Trigonal Sn3TiS2Se6 from first principles

Sn3TiS2Se6 was derived from Sn3GeS2Se6 (P-3m1; itself made from SnSe2 by substitution) by replacing Ge by Ti.

How was it computed?
PBE+D3(BJ): plane-wave DFT (VASP), gave the structure
HSE06: hybrid DFT (VASP), at the PBE+D3(BJ) geometry
PET-OMAD-S+D3(BJ): machine-learned potential, relaxed for itself
r2SCAN: meta-GGA DFT (GPAW), at the PBE+D3(BJ) geometry

Computing times, on virtual CPUs of a shared server
Method | k-points | One run
PBE+D3(BJ) (VASP) | 8×8×1 | not given
r2SCAN (GPAW) | 8×8×1 | 30 min on 4 CPUs
HSE06 (VASP) | 4×4×1 | not given
PET-OMAD-S+D3(BJ) | n/a | under 1 s on 1 CPU
One run is the wall time to compute the 12-atom cell from scratch, at fixed geometry with those k-points, plus any analysis of its bands, orbitals and charges, which differs between methods.

The formation energy's elemental references include the S8 molecule.

What does the calculation predict?
Band gap (eV): PBE+D3(BJ) gives 0.00, HSE06 gives 0.69, r2SCAN gives 0.26
Formation energy (eV/atom): PBE+D3(BJ) gives −0.566, PET-OMAD-S+D3(BJ) gives −0.584
Volume per atom (Å³): PBE+D3(BJ) gives 23.70, PET-OMAD-S+D3(BJ) gives 22.02
Bulk modulus (GPa): PET-OMAD-S+D3(BJ) gives 49

It has no band gap in PBE+D3(BJ).

What is known of its stability?
At 0 K, PET-OMAD-S+D3(BJ) finds no imaginary vibration in a supercell of 48 atoms.

Where are the atoms?
The crystal is trigonal, P-3m1 (No. 164), with a = 3.720 Å, c = 23.724 Å. Its sites are S 2d (1/3, 2/3, 0.4384); Ti 1a (0, 0, 0); Se 2d (2/3, 1/3, 0.0614), 2d (1/3, 2/3, 0.1802), 2d (2/3, 1/3, 0.3178); Sn 2c (0, 0, 0.2491), 1b (0, 0, 1/2). Ti has 6 Se at 2.60 Å.